Relaxed structures: La2Rh4ZnGe3

In La2Rh4ZnGe3, every Rh atom was replaced by Co, Ni or Ru. Each began in the structure of La2Rh4ZnGe3, and the atoms and the lattice relaxed within its symmetry.

La2Rh4ZnGe3 (P-4m2), relaxed in HSEsol:
{"group": "P-4m2", "cell": {"a": 4.209, "c": 10.115}, "sites": [["Ge", "1d", 0, 0, 0.5], ["Ge", "2g", 0, 0.5, 0.8739], ["La", "2g", 0, 0.5, 0.2533], ["Rh", "1a", 0, 0, 0], ["Rh", "1b", 0.5, 0.5, 0], ["Rh", "2g", 0, 0.5, 0.6323], ["Zn", "1c", 0.5, 0.5, 0.5]]}

La2Rh4ZnGe3 (P-4m2), relaxed in HSE06:
{"group": "P-4m2", "cell": {"a": 4.249, "c": 10.19}, "sites": [["Ge", "1d", 0, 0, 0.5], ["Ge", "2g", 0, 0.5, 0.8743], ["La", "2g", 0, 0.5, 0.2533], ["Rh", "1a", 0, 0, 0], ["Rh", "1b", 0.5, 0.5, 0], ["Rh", "2g", 0, 0.5, 0.6327], ["Zn", "1c", 0.5, 0.5, 0.5]]}

La2Co4ZnGe3 (P-4m2), relaxed in PBEsol:
{"group": "P-4m2", "cell": {"a": 4.052, "c": 9.905}, "sites": [["Co", "1a", 0, 0, 0], ["Co", "1b", 0.5, 0.5, 0], ["Co", "2g", 0, 0.5, 0.6332], ["Ge", "1d", 0, 0, 0.5], ["Ge", "2g", 0, 0.5, 0.8758], ["La", "2g", 0, 0.5, 0.2518], ["Zn", "1c", 0.5, 0.5, 0.5]]}

La2Co4ZnGe3 (P-4m2), relaxed in HSE06:
{"group": "P-4m2", "cell": {"a": 4.1, "c": 9.828}, "sites": [["Co", "1a", 0, 0, 0], ["Co", "1b", 0.5, 0.5, 0], ["Co", "2g", 0, 0.5, 0.6312], ["Ge", "1d", 0, 0, 0.5], ["Ge", "2g", 0, 0.5, 0.8774], ["La", "2g", 0, 0.5, 0.2478], ["Zn", "1c", 0.5, 0.5, 0.5]]}

La2Ni4ZnGe3 (P-4m2), relaxed in PBEsol:
{"group": "P-4m2", "cell": {"a": 4.144, "c": 9.663}, "sites": [["Ge", "1d", 0, 0, 0.5], ["Ge", "2g", 0, 0.5, 0.875], ["La", "2g", 0, 0.5, 0.2499], ["Ni", "1a", 0, 0, 0], ["Ni", "1b", 0.5, 0.5, 0], ["Ni", "2g", 0, 0.5, 0.6282], ["Zn", "1c", 0.5, 0.5, 0.5]]}

La2Ni4ZnGe3 (P-4m2), relaxed in HSE06:
{"group": "P-4m2", "cell": {"a": 4.237, "c": 9.485}, "sites": [["Ge", "1d", 0, 0, 0.5], ["Ge", "2g", 0, 0.5, 0.879], ["La", "2g", 0, 0.5, 0.2457], ["Ni", "1a", 0, 0, 0], ["Ni", "1b", 0.5, 0.5, 0], ["Ni", "2g", 0, 0.5, 0.6254], ["Zn", "1c", 0.5, 0.5, 0.5]]}

La2Ru4ZnGe3 (P-4m2), relaxed in PBEsol:
{"group": "P-4m2", "cell": {"a": 4.308, "c": 9.793}, "sites": [["Ge", "1d", 0, 0, 0.5], ["Ge", "2g", 0, 0.5, 0.8781], ["La", "2g", 0, 0.5, 0.2403], ["Ru", "1a", 0, 0, 0], ["Ru", "1b", 0.5, 0.5, 0], ["Ru", "2g", 0, 0.5, 0.6253], ["Zn", "1c", 0.5, 0.5, 0.5]]}

La2Ru4ZnGe3 (P-4m2), relaxed in HSEsol:
{"group": "P-4m2", "cell": {"a": 4.319, "c": 9.64}, "sites": [["Ge", "1d", 0, 0, 0.5], ["Ge", "2g", 0, 0.5, 0.8798], ["La", "2g", 0, 0.5, 0.2375], ["Ru", "1a", 0, 0, 0], ["Ru", "1b", 0.5, 0.5, 0], ["Ru", "2g", 0, 0.5, 0.6232], ["Zn", "1c", 0.5, 0.5, 0.5]]}

La2Ru4ZnGe3 (P-4m2), relaxed in HSE06:
{"group": "P-4m2", "cell": {"a": 4.355, "c": 9.717}, "sites": [["Ge", "1d", 0, 0, 0.5], ["Ge", "2g", 0, 0.5, 0.8803], ["La", "2g", 0, 0.5, 0.2373], ["Ru", "1a", 0, 0, 0], ["Ru", "1b", 0.5, 0.5, 0], ["Ru", "2g", 0, 0.5, 0.6236], ["Zn", "1c", 0.5, 0.5, 0.5]]}

La2Ni4ZnGe3 (P-4m2), held on the lattice of La2Rh4ZnGe3, relaxed in r2SCAN:
{"group": "P-4m2", "cell": {"a": 4.254, "c": 10.238}, "sites": [["Ge", "1d", 0, 0, 0.5], ["Ge", "2g", 0, 0.5, 0.8777], ["La", "2g", 0, 0.5, 0.2506], ["Ni", "1a", 0, 0, 0], ["Ni", "1b", 0.5, 0.5, 0], ["Ni", "2g", 0, 0.5, 0.6274], ["Zn", "1c", 0.5, 0.5, 0.5]]}

La2Ni4ZnGe3 (P-4m2), held on the lattice of La2Rh4ZnGe3, relaxed in PBEsol:
{"group": "P-4m2", "cell": {"a": 4.207, "c": 10.229}, "sites": [["Ge", "1d", 0, 0, 0.5], ["Ge", "2g", 0, 0.5, 0.8774], ["La", "2g", 0, 0.5, 0.251], ["Ni", "1a", 0, 0, 0], ["Ni", "1b", 0.5, 0.5, 0], ["Ni", "2g", 0, 0.5, 0.6303], ["Zn", "1c", 0.5, 0.5, 0.5]]}

La2Ni4ZnGe3 (P-4m2), held on the lattice of La2Rh4ZnGe3, relaxed in HSE06:
{"group": "P-4m2", "cell": {"a": 4.248, "c": 10.193}, "sites": [["Ge", "1d", 0, 0, 0.5], ["Ge", "2g", 0, 0.5, 0.8794], ["La", "2g", 0, 0.5, 0.2494], ["Ni", "1a", 0, 0, 0], ["Ni", "1b", 0.5, 0.5, 0], ["Ni", "2g", 0, 0.5, 0.6285], ["Zn", "1c", 0.5, 0.5, 0.5]]}
